Crystal record: Zn5Ge (R32)

This crystal was built from Zn5Sn (R32; itself made from Au5Sn by substitution) by replacing Sn by Sb, then replacing Sb by Ge.

How was it computed?
The geometry is from PBE (VASP, 500 eV cutoff) under symmetry constraints. Values from the machine-learned potential PET-OMat-S follow a separate relaxation.

Computing times, on virtual CPUs of a shared server
Method | k-points | One run
PBE (VASP) | 9×9×9 | 3 min on 4 CPUs
PET-OMat-S | n/a | under 1 s on 1 CPU
One run is the wall time to compute the 6-atom cell from scratch, at fixed geometry with those k-points, plus any analysis of its bands, orbitals and charges, which differs between methods.

A machine-learned potential finds that this structure, once disturbed, distorts and gains at least 17 meV per atom. The density of states is a broadened average over interpolated bands, and can be 20% or more from the value at the Fermi level itself.

Where are the atoms?
Trigonal, R32 (No. 155, hexagonal axes), with a = 4.505 Å, c = 17.545 Å
Zn 6c (0, 0, 0.2979), 9e (0, 0.6690, 1/2)
Ge 3a (0, 0, 0)

What does the calculation predict?
Property | Method and value
Formation energy (eV/atom) | PBE gives 0.098, PET-OMat-S gives 0.081
Volume per atom (Å³) | PBE gives 17.13, PET-OMat-S gives 16.63
Density of states at E_F (states/eV per atom) | PBE gives 0.22

It has no band gap in PBE, and the states at the Fermi level are mainly Zn s and Zn p. Local-orbital PBE in the program SIESTA has no result, as it relaxes the crystal to another structure.

What is known of its stability?
At 0 K, PET-OMat-S finds it unstable, with imaginary vibration at the zone centre (down to 27i cm⁻¹). In PBE it is unstable against its elements.